Relaxed structures: Pb2SSe

Superlattices of Pb2SSe and Pb2TeSe were built with (100) interfaces. Each has n planes of S and then n of Te, and n was varied. Indices refer to the conventional cell of the ordered crystal (P4/nmm). On the cubic axes of the simpler crystal in which S and Se aren't told apart, (100) is of the type {110}. Each stands free: its atoms and lattice relaxed, so the two kinds of layer share one in-plane lattice. The two pure crystals are given unstrained, in the same structure.

Pb2TeSe (P4/nmm), relaxed in PBEsol:
{"group": "P4/nmm", "origin": 2, "cell": {"a": 4.444, "c": 12.556}, "sites": [["Pb", "2c", 0.25, 0.25, 0.3809], ["Pb", "2c", 0.25, 0.25, 0.865], ["Se", "2c", 0.25, 0.25, 0.6227], ["Te", "2c", 0.25, 0.25, 0.1249]]}
